Crystal record: Rb2AgPO4 (P21/m)

This crystal was modelled from Rb2AgAsO4 (P21/m; itself made from Cs2NaAsO4 by substitution) by replacing As by P.

How was it computed?
The geometry is from PBEsol (VASP, 520 eV cutoff) under symmetry constraints. Single-point runs followed with the hybrid HSE06@PBE (GPAW).

Computing times, on virtual CPUs of a shared server
Method | k-points | One run
PBEsol (VASP) | 4×4×3 | not given
revTPSS (VASP) | 4×4×3 | not given
HSE06@PBE (GPAW) | 3×3×2 | 4.8 min on 6 CPUs
One run is the wall time to compute the 16-atom cell from scratch, at fixed geometry with those k-points, plus any analysis of its bands, orbitals and charges, which differs between methods.

A machine-learned potential finds that this structure, once disturbed, distorts and gains at least 30 meV per atom. The formation energy's elemental references include orthorhombic P.

Where are the atoms?
The crystal is monoclinic (P21/m). Its primitive cell in fractional coordinates:
a, b, c = 5.753, 5.801, 7.838 Å; α, β, γ = 90°, 92.1°, 90°
O 0.3807 0.9681 0.8026
O 0.6193 0.4681 0.1974
O 0.6193 0.0319 0.1974
O 0.3807 0.5319 0.8026
O 0.9936 0.75 0.8238
O 0.2103 0.75 0.5469
O 0.0064 0.25 0.1762
O 0.7897 0.25 0.4531
P 0.763 0.25 0.2556
P 0.237 0.75 0.7444
Rb 0.8139 0.25 0.8094
Rb 0.1861 0.75 0.1906
Rb 0.2862 0.25 0.4952
Rb 0.7138 0.75 0.5048
Ag 0.6794 0.75 0.9922
Ag 0.3206 0.25 0.0078

What does the calculation predict?
Method | Band gap (eV) | Formation energy (eV/atom) | Volume per atom (Å³) | Harmonic-mean electron mass (m_e)
PBEsol | 2.15 | −1.865 | 16.34 | 0.459
HSE06@PBE | 3.97 | n/a | n/a | n/a

In PBEsol the gap is nearly direct; the valence edge is mainly O p and Ag d. The machine-learned potential MACE-MPA-0 has no result, as it relaxes the parent to another structure.